RuIrO3 (R3c)

RuIrO3 was built from TiVO3 (Cc; itself made from V2O3 by substitution) by replacing Ti by Ru, then replacing V by Ir.

Method
Structure relaxed by PBE in the program VASP. Relaxed separately: the machine-learned potential PET-OMat-S.

Computing times, on virtual CPUs of a shared server
Method | k-points | One run
PBE (VASP) | 8×8×8 | 90 s on 6 CPUs
PET-OMat-S | n/a | under 1 s on 1 CPU
One run is the wall time to compute the 10-atom cell from scratch, at fixed geometry with those k-points, plus any analysis of its bands, orbitals and charges, which differs between methods.

The cell's proportions changed by 23% as it relaxed. The density of states is a broadened average over interpolated bands, and can be 20% or more from the value at the Fermi level itself.

Structure
The crystal is trigonal (R3c). Its primitive cell in JSON:
{"lattice_angstrom": [[-3.5693, -2.954, -2.675], [0.0, 0.0, -5.3499], [4.0121, -2.4255, 2.675]], "species": ["O", "O", "O", "O", "O", "O", "Ru", "Ru", "Ir", "Ir"], "fractional": [[0.9376, 0.0611, 0.2493], [0.0611, 0.9376, 0.7493], [0.4376, 0.2505, 0.7493], [0.5611, 0.7505, 0.2493], [0.2505, 0.4376, 0.2493], [0.7505, 0.5611, 0.7493], [0.1526, 0.6526, 0.9578], [0.6526, 0.1526, 0.4578], [0.3481, 0.8481, 0.5444], [0.8481, 0.3481, 0.0444]]}

Properties
Property | Method and value
Formation energy (eV/atom) | PBE gives −0.507
Volume per atom (Å³) | PBE gives 10.97, PET-OMat-S gives 11.04
Bulk modulus (GPa) | PET-OMat-S gives 232
Density of states at E_F (states/eV per atom) | PBE gives 0.44

It has no band gap in PBE, and the states at the Fermi level are mainly Ru d and Ir d.

Stability
At 0 K, PET-OMat-S finds no imaginary vibration in a supercell of 80 atoms.